Orthorhombic CoNi2RhAl4 from first principles

This crystal was built from CoNi2CuAl4 (Pmmm; itself made from NiAl by substitution) by replacing Cu by Rh.

We optimised the atoms and lattice with plane-wave PBEsol in GPAW, keeping the symmetry. For comparison we relaxed it with the machine-learned potential SevenNet-l3i5 and PBE (VASP).

Computing times, on virtual CPUs of a shared server
Method | k-points | One run
PBEsol (GPAW) | 13×7×7 | 1.8 min on 8 CPUs
PBE (VASP) | 13×7×7 | not given
SCAN (VASP) | 13×7×7 | not given
SevenNet-l3i5 | n/a | under 1 s on 1 CPU
One run is the wall time to compute the 8-atom cell from scratch, at fixed geometry with those k-points, plus any analysis of its bands, orbitals and charges, which differs between methods.

The density of states is a broadened average over interpolated bands, and can be 20% or more from the value at the Fermi level itself. The properties listed below are for a state with no moment on Co or Ni.

The crystal is orthorhombic (Pmmm). Its primitive cell in extended XYZ format, in Å:
8
Lattice="0 0 -2.8921 0 5.7823 0 5.7837 0 0" pbc="T T T"
Al 1.399 1.421 -1.446
Al 4.385 1.421 -1.446
Al 1.399 4.361 -1.446
Al 4.385 4.361 -1.446
Co 0 2.891 0
Ni 0 0 0
Ni 2.892 0 0
Rh 2.892 2.891 0

Property | PBEsol | SevenNet-l3i5 | PBE
Formation energy (eV/atom) | −0.730 | −0.756 | −0.730
Volume per atom (Å³) | 12.09 | 12.52 | 12.39
Bulk modulus (GPa) | n/a | 171 | n/a
Density of states at E_F (states/eV per atom) | 0.51 | n/a | 0.53

It has no band gap in PBEsol, and the states at the Fermi level are mainly Ni d and Co d.

At 0 K, SevenNet-l3i5 finds no imaginary vibration in a supercell of 16 atoms.